MgSc2C (R-3m)

MgSc2C was derived from MgSc2O (R-3m) by replacing O by C.

The geometry is from r2SCAN (our DFT code, 500 eV cutoff) under symmetry constraints. Values from the hybrid HSE06 (our DFT code) follow a separate relaxation.

Computing times, on virtual CPUs of a shared AMD EPYC server
Method | k-points | One run
r2SCAN (our DFT code) | 13×13×13 | 54 s on 1 CPU
MS2 (VASP) | 13×13×13 | not given
HSE06 (our DFT code) | 11×11×11 | 41 s on 8 CPUs
HSE12s (our DFT code) | 11×11×11 | 47 s on 8 CPUs
One run is the wall time to compute the 4-atom cell from scratch, at fixed geometry with those k-points, plus any analysis of its bands, orbitals and charges, which differs between methods.

The formation energy's elemental references include diamond-cubic C. The plasma energy is the unscreened one, from the bands' slopes on the Fermi surface, which was sampled on a fine grid of its own, and not on the k-mesh. It is not the plasmon's energy, which is shifted by transitions between bands. Among metals that have been measured, Drude fits to optical data mostly come within 10% of such values for simple and noble metals. They are up to about 40% lower for transition metals and their compounds, and lower still for strongly correlated ones. The mean over directions is a root mean square, and can be far from the value in any one direction: here the values in the basal plane and along c differ by a factor of up to 4.3. The resistivity is only the part that phonons cause in a perfect, ordered crystal, by the Boltzmann equation with harmonic phonons and no thermal expansion. In tests, half of 74 compounds measured 1.1 to 2 times r2SCAN's value, or 1.2 to 2.1 times PBEsol's, in part from their defects. A quarter measured more, carbides often several times as much, and a few about a third less than was computed. The mean over directions is the inverse of the mean conductivity, and is near a polycrystal's value. HSE06 tends to make a metal's bands too wide and its moments too large, so a GGA is often nearer to measurement.

Trigonal, R-3m (No. 166, hexagonal axes), with a = 3.311 Å, c = 24.353 Å
C 3b (0, 0, 1/2)
Mg 3a (0, 0, 0)
Sc 6c (0, 0, 0.2172)

At 0 K, r2SCAN finds no imaginary vibration in a supercell of 500 atoms.

Method | Formation energy (eV/atom) | Volume per atom (Å³) | Resistivity from phonons at 300 K (mean over directions), in μΩ cm | Drude plasma energy (mean over directions), in eV
r2SCAN | −0.490 | 19.27 | 24.5 | 3.11
HSE06 | −0.469 | 19.22 | n/a | n/a

It has no band gap in r2SCAN, and the states at the Fermi level are mainly Sc d. It has none in HSE06 or HSE12s either.